Relaxed structures: MgGaAlSe3Te

In MgGaAlSe3Te, a fraction x of the Se atoms was replaced by S. Every composition used one cell of 7 atoms with 3 of these sites, and the atoms and the lattice relaxed.

MgGaAlSe3Te (P1), relaxed in HSE06 (our DFT code):
7
Lattice="5.853 0.0102 -0.0018 -0.1349 5.9661 0.0006 -2.805 -2.8503 5.5014" pbc="T T T"
Ga 2.975 2.895 0.052
Se 4.405 1.547 1.488
Te 1.447 4.319 1.614
Al 3.089 0.082 2.861
Se -1.238 -1.315 4.096
Se 1.518 1.435 4.08
Mg 2.915 3.123 5.486

MgGaAlSe3Te (P1), relaxed in N12 (VASP):
7
Lattice="5.8087 0.0101 -0.0061 -0.1339 5.9206 -0.0028 -2.7878 -2.8318 5.4458" pbc="T T T"
Ga 2.953 2.871 0.046
Se 4.385 1.541 1.482
Te 1.422 4.28 1.604
Al 3.066 0.081 2.828
Se -1.229 -1.322 4.041
Se 1.498 1.43 4.022
Mg 2.886 3.1 5.423

MgGaAlSe3Te (P1), relaxed in LAK (VASP):
7
Lattice="5.8851 0.0027 0.0004 -0.1434 6.0084 -0.0054 -2.8146 -2.8723 5.5988" pbc="T T T"
Ga 2.996 2.909 0.064
Se 4.431 1.524 1.499
Te 1.435 4.359 1.63
Al 3.107 0.08 2.911
Se -1.264 -1.317 4.178
Se 1.545 1.438 4.162
Mg 2.934 3.138 5.568

MgGaAlSe3Te (P1), relaxed in PBEsol+D3 (SIESTA):
7
Lattice="5.73 0.0247 -0.0311 -0.1171 5.8561 -0.0182 -2.7808 -2.823 5.4544" pbc="T T T"
Ga 2.928 2.846 0.034
Se 4.397 1.599 1.528
Te 1.346 4.184 1.609
Al 3.015 0.078 2.8
Se -1.172 -1.398 4.001
Se 1.39 1.455 3.954
Mg 2.937 -2.785 5.403

MgGaAlSe2STe (P1), relaxed in N12 (VASP):
7
Lattice="5.6924 -0.0146 -0.0283 -0.1564 5.9267 0.0196 -2.7411 -2.8022 5.3632" pbc="T T T"
Ga 2.854 2.844 0.047
Se 4.31 1.503 1.431
Te 1.341 4.269 1.603
Al 3.031 0.036 2.799
Se 1.446 1.414 3.933
S -1.271 -1.207 4.054
Mg -2.85 3.155 5.297

MgGaAlSe2STe (P1), relaxed in LAK (VASP):
7
Lattice="5.7827 -0.0232 -0.0175 -0.1675 6.0041 0.0195 -2.7695 -2.835 5.5015" pbc="T T T"
Ga 2.885 2.873 0.056
Se 4.362 1.493 1.45
Te 1.363 4.345 1.631
Al 3.089 0.037 2.882
Se 1.508 1.422 4.073
S -1.298 -1.213 4.164
Mg -2.884 3.202 5.439

MgGaAlSe2STe (P1), relaxed in PBEsol+D3 (SIESTA):
7
Lattice="5.6352 0.0093 -0.0409 -0.1303 5.8725 -0.0179 -2.7373 -2.8227 5.3569" pbc="T T T"
Ga 2.834 2.821 0.027
Se 4.333 1.575 1.481
Te 1.275 4.185 1.596
Al 2.997 0.031 2.764
Se 1.359 1.429 3.87
S -1.196 -1.315 3.967
Mg -2.692 -2.776 5.272

MgGaAlSeS2Te (P1), relaxed in PBEsol (our DFT code):
7
Lattice="5.6238 -0.0413 -0.0002 -0.1815 5.9018 0.0115 -2.6689 -2.7842 5.2486" pbc="T T T"
Ga 2.833 2.848 0.045
Se 4.298 1.527 1.445
Te 1.269 4.212 1.599
Al 2.965 0.057 2.78
S -1.193 -1.209 3.919
S 1.473 1.354 3.899
Mg 2.775 3.067 5.132

MgGaAlSeS2Te (P1), relaxed in N12 (VASP):
7
Lattice="5.6263 -0.053 0.0083 -0.1939 5.8828 0.0145 -2.6563 -2.7666 5.2565" pbc="T T T"
Ga 2.823 2.835 0.043
Se 4.267 1.482 1.422
Te 1.281 4.223 1.588
Al 2.971 0.052 2.796
S -1.225 -1.17 3.95
S 1.527 1.323 3.945
Mg 2.784 3.053 5.152

MgGaAlSeS2Te (P1), relaxed in LAK (VASP):
7
Lattice="5.7226 -0.06 0.0151 -0.2039 5.9484 0.0123 -2.6924 -2.7965 5.3963" pbc="T T T"
Ga 2.872 2.863 0.032
Se 4.316 1.468 1.441
Te 1.31 4.277 1.616
Al 3.024 0.05 2.88
S -1.261 -1.177 4.065
S 1.579 1.34 4.066
Mg 2.845 3.081 5.317

MgGaAlS3Te (P1), relaxed in PBEsol (our DFT code):
7
Lattice="5.5688 -0.0237 0.0147 -0.1623 5.8202 0.0519 -2.6372 -2.7161 5.188" pbc="T T T"
Ga 2.839 2.801 0.091
S 4.19 1.462 1.388
Te 1.286 4.162 1.65
Al 2.973 0.118 2.74
S -1.154 -1.166 3.889
S 1.489 1.39 3.893
Mg 2.741 3.106 5.168

MgGaAlS3Te (P1), relaxed in N12 (VASP):
7
Lattice="5.5733 -0.0321 0.0266 -0.1713 5.8003 0.0559 -2.624 -2.6987 5.1777" pbc="T T T"
Ga 2.834 2.791 0.093
S 4.15 1.409 1.353
Te 1.301 4.171 1.643
Al 2.984 0.116 2.749
S -1.179 -1.124 3.906
S 1.549 1.363 3.929
Mg 2.757 3.098 5.177

MgGaAlS3Te (P1), relaxed in LAK (VASP):
7
Lattice="5.6686 -0.0431 0.0402 -0.1851 5.8655 0.0565 -2.6516 -2.7243 5.3018" pbc="T T T"
Ga 2.869 2.806 0.093
S 4.212 1.409 1.385
Te 1.325 4.23 1.669
Al 3.044 0.117 2.827
S -1.209 -1.132 4.003
S 1.604 1.374 4.048
Mg 2.817 3.124 5.33

MgGaAlS3Te (P1), relaxed in PBEsol+D3 (SIESTA):
7
Lattice="5.4982 -0.0115 -0.0157 -0.148 5.7626 0.0318 -2.6381 -2.7139 5.198" pbc="T T T"
Ga 2.82 2.771 0.069
S 4.193 1.497 1.422
Te 1.235 4.1 1.625
Al 2.924 0.117 2.71
S 1.4 1.392 3.831
S -1.136 -1.231 3.86
Mg 2.668 3.073 5.128
